Relaxed structures: RbI

Hydrostatic pressure was applied to RbI. The atoms and the lattice relaxed at each pressure.

RbI (Fm-3m), at 1 GPa, relaxed in PBEsol (VASP):
{"group": "Fm-3m", "cell": {"a": 7.12}, "sites": [["I", "4b", 0, 0, 0.5], ["Rb", "4a", 0, 0, 0]]}

RbI (Fm-3m), at 2 GPa, relaxed in PBEsol (VASP):
{"group": "Fm-3m", "cell": {"a": 6.991}, "sites": [["I", "4b", 0, 0, 0.5], ["Rb", "4a", 0, 0, 0]]}

RbI (Fm-3m), at 2 GPa, relaxed in LDA (Quantum ESPRESSO):
{"group": "Fm-3m", "cell": {"a": 6.86}, "sites": [["I", "4b", 0, 0, 0.5], ["Rb", "4a", 0, 0, 0]]}

RbI (Fm-3m), at 2 GPa, relaxed in PBE (CP2K):
{"group": "Fm-3m", "cell": {"a": 7.144}, "sites": [["I", "4b", 0, 0, 0.5], ["Rb", "4a", 0, 0, 0]]}

RbI (Fm-3m), at 4 GPa, relaxed in PBEsol (VASP):
{"group": "Fm-3m", "cell": {"a": 6.805}, "sites": [["I", "4b", 0, 0, 0.5], ["Rb", "4a", 0, 0, 0]]}

RbI (Fm-3m), at 4 GPa, relaxed in PBE (CP2K):
{"group": "Fm-3m", "cell": {"a": 6.942}, "sites": [["I", "4b", 0, 0, 0.5], ["Rb", "4a", 0, 0, 0]]}
